Nb2FeB2 (Pmc21)

The starting structure is Materials Project mp-1086660.

VASP relaxed the atoms and the lattice in PBE, with PBE PAW potentials (B, Fe_pv, Nb_pv), a 520 eV cutoff, Gaussian smearing of 0.1 eV and 8×5×2 k-points along the computed cell's own vectors. The spins are collinear and spin–orbit coupling is left out, so no moment has an orbital part. An atom's moment is the part within a sphere round it, so the atoms' moments needn't add up to the cell's. In a test, such moments on V to Ni lay typically 0.2 to 0.4 μB from measured ordered moments. In a test, a search of spin orders like the one below ended with antiparallel spins for three in four known antiferromagnets, and with parallel ones for seven in eight ferromagnets.

Computing times, on virtual CPUs of a shared Intel Xeon server
Method | k-points | Work | Runs | Total CPU time
PBE (VASP) | 8×5×2 | 1 cell of 20 atoms, relaxed | 12 | 3.1 h
A total includes any relaxation, mostly from another method's geometry, and further runs for band edges, spin states, other properties or references, whose cells and meshes can differ.

The relaxed crystal lies within 0.1 Å of the higher symmetry P4/mbm. In a test of crystals so near a higher symmetry, about one in twenty had stopped over 1 meV per atom short of its minimum. The PBE formation energy is against the pure elements, each relaxed by the same method, and has no fitted corrections. In a test on known compounds, such values lay typically 0.05 eV per atom from measured enthalpies, and over 0.18 in one case of ten. It doesn't show whether the crystal is stable against other compounds.

Net spin moment of the 20-atom cell: PBE gives 0.00 μB
Formation energy: PBE gives −0.612 eV/atom
Volume: PBE gives 11.51 Å³ per atom

In PBE the state given has antiparallel spins that cancel, and no gap or one of under 0.1 eV. Its spins started with sizes of 3 μB on Fe. The cell was doubled to hold this order. The crystal was first relaxed from a start with parallel spins, and two other patterns of signs were then tried at that geometry. The lower lay 9 meV per atom of Fe below the first state, so it was relaxed in its turn and is the one given. The first had parallel spins, with a net moment of 7.18 μB for this cell. So small a difference leaves the true order open. The relaxation kept the symmetry of the atoms and their starting spins. Any distortions of under 0.02 Å were then averaged out. The crystal started in the space group P4/mbm and ended in Pmc21. That change may belong to this one state at 0 K, and need not be seen in a sample.

The crystal is orthorhombic (Pmc21). Its 20-atom cell in extended XYZ format, in Å:
20
Lattice="0 0 3.2874 5.932 0 0 0 11.8029 0" pbc="T T T"
B 0.633 3.593 0
B 5.29 2.311 0
B 3.599 5.26 0
B 2.324 0.64 0
B 0.633 9.494 0
B 5.29 8.212 0
B 3.599 11.161 0
B 2.324 6.541 0
Fe 2.973 2.959 0
Fe 0.007 11.795 0
Fe 2.973 8.861 0
Fe 0.007 5.893 0
Nb 4.043 1.072 1.644
Nb 1.891 4.83 1.644
Nb 1.077 1.878 1.644
Nb 4.857 4.023 1.644
Nb 4.043 6.974 1.644
Nb 1.891 10.731 1.644
Nb 1.077 7.78 1.644
Nb 4.857 9.924 1.644

Spin moments in μB, in the same order of atoms:
PBE: 0.00 −0.01 0.00 −0.01 0.00 0.01 0.00 0.01 1.87 1.87 −1.87 −1.87 −0.01 −0.01 −0.01 0.01 0.01 0.01 0.01 −0.01